Ti4CoNi (F-43m)

The starting structure is Materials Project mp-1217247.

VASP relaxed the atoms and the lattice in PBE, with PBE PAW potentials (Ti_pv, Co, Ni_pv), a 520 eV cutoff, Gaussian smearing of 0.1 eV and 4×4×4 k-points along the computed cell's own vectors. The spins are collinear and spin–orbit coupling is left out, so no moment has an orbital part. An atom's moment is the part within a sphere round it, so the atoms' moments needn't add up to the cell's.

Computing times, on virtual CPUs of a shared Intel Xeon server
Method | k-points | Work | Runs | Total CPU time
PBE (VASP) | 4×4×4 | 1 cell of 24 atoms, relaxed | 5 | 5.5 h
A total includes any relaxation, mostly from another method's geometry, and further runs for band edges, spin states, other properties or references, whose cells and meshes can differ.

The PBE formation energy is against the pure elements, each relaxed by the same method, and has no fitted corrections. In a test on known compounds, such values lay typically 0.05 eV per atom from measured enthalpies, and over 0.18 in one case of ten. It doesn't show whether the crystal is stable against other compounds.

Net spin moment of the 24-atom cell: PBE gives 0.00 μB
Formation energy: PBE gives −0.293 eV/atom
Volume: PBE gives 14.83 Å³ per atom

In PBE the state given has no atom with a moment of 0.1 μB or more, and no gap or one of under 0.1 eV. Its spins started with sizes of 2.5 μB on Co and 1.5 μB on Ni. The crystal was first relaxed from a start with parallel spins, and two other patterns of signs were then tried at that geometry. Both ended with much the same moments as the first. An order that wasn't tried may lie lower. The relaxation kept the symmetry of the atoms and their starting spins. Any distortions of under 0.02 Å were then averaged out.

The crystal is cubic, F-43m (No. 216), with a = 11.250 Å. These and the sites are of the conventional cell, and the computed one has 24 atoms.

Element | Site | Position | Spin moment in PBE (μB)
Ti | 16e | 0.1174, 0.1174, 0.1174 | 0.00
Ti | 24f | 0, 0, 0.3134 | 0.00
Ti | 24g | 0.0625, 1/4, 3/4 | 0.00
Co | 16e | 0.0984, 0.0984, 0.9016 | 0.00
Ni | 16e | 0.1646, 0.1646, 0.3354 | 0.00